Triclinic Mg3Zn5Se6Te2 from first principles

This crystal was derived from Cd4Se3Te (Cm; itself made from CdSe by substitution) by replacing Cd by Zn, then replacing 37.5% of the Zn by Mg in an ordered pattern.

How was it computed?
We optimised the atoms and lattice with plane-wave LDA in VASP. We then ran the hybrid HSE06@PBE (GPAW) on the result.

Computing times, on virtual CPUs of a shared server
Method | k-points | One run
LDA (VASP) | 4×4×4 | not given
HSE06@PBE (GPAW) | 2×2×2 | 4.5 min on 4 CPUs
One run is the wall time to compute the 16-atom cell from scratch, at fixed geometry with those k-points, plus any analysis of its bands, orbitals and charges, which differs between methods.

Spin-orbit coupling is left out of the properties listed below, though the crystal holds Te.

Where are the atoms?
The crystal is triclinic, P1 (No. 1), with a = 7.859 Å, b = 7.880 Å, c = 8.209 Å, α = 105.0°, β = 105.0°, γ = 117.4°. Its sites are Se (0.887, 0.785, 0.166), (0.889, 0.755, 0.660), (0.968, 0.367, 0.829), (0.992, 0.367, 0.346), (0.479, 0.843, 0.820), (0.493, 0.852, 0.348); Zn (0.086, 0.586, 0.666), (0.672, 0.673, 0.832), (0.677, 0.675, 0.340), (0.589, 0.076, 0.666), (0.154, 0.169, 0.331); Mg (0.086, 0.598, 0.174), (0.601, 0.066, 0.167), (0.129, 0.155, 0.822); Te (0.397, 0.267, 0.664), (0.399, 0.270, 0.169).

What does the calculation predict?
Band gap (eV): LDA gives 1.17, HSE06@PBE gives 2.23
Formation energy (eV/atom): LDA gives −0.766
Volume per atom (Å³): LDA gives 24.46

In LDA the gap is direct in this ordered cell; the valence edge is mainly Te p and Se p; the conduction edge is mainly Zn s and Se s.

What is known of its stability?
At 0 K, the machine-learned potential PET-OMat-S+D3(BJ) finds no imaginary vibration at the zone centre. Its LDA energy of mixing from Zn4Se3Te and Mg4Se3Te in the Cm structure is +13 meV/atom.